Relaxed structures: Co4Ni3Ag

In Co4Ni3Ag, every Ag atom was replaced by Al, Cu, Ru or Pd. Each began in the structure of Co4Ni3Ag, and the atoms and the lattice relaxed within its symmetry.

Co4Ni3Cu (P2/m), held on the lattice of Co4Ni3Ag, spin-polarized, relaxed in PBEsol (VASP):
{"group": "P2/m", "cell": {"a": 4.388, "b": 2.508, "c": 8.283, "beta": 100.35}, "sites": [["Co", "1b", 0, 0.5, 0], ["Co", "1c", 0, 0, 0.5], ["Co", "2n", 0.239, 0.5, 0.7497], ["Cu", "1h", 0.5, 0.5, 0.5], ["Ni", "1d", 0.5, 0, 0], ["Ni", "2m", 0.2504, 0, 0.2448]]}
